Relaxed structures: LiAg3Cl4

Films of LiAg3Cl4 with (100) faces were cut to different thicknesses. Each has the bulk's composition, and bare surfaces. Indices refer to the conventional cell of the ordered crystal (C2/m). On the cubic axes of the simpler crystal in which Li and Ag aren't told apart, (100) is of the type {111}. The in-plane lattice was held at the bulk's, and all atoms relaxed.

LiAg3Cl4 (C2/m), relaxed in PBE (Quantum ESPRESSO):
{"group": "C2/m", "cell": {"a": 12.974, "b": 3.879, "c": 6.804, "beta": 100.08}, "sites": [["Ag", "2a", 0, 0, 0], ["Ag", "4i", 0.2443, 0.5, 0.2511], ["Cl", "4i", 0.1156, 0, 0.3818], ["Cl", "4i", 0.1244, 0.5, 0.8599], ["Li", "2d", 0, 0.5, 0.5]]}
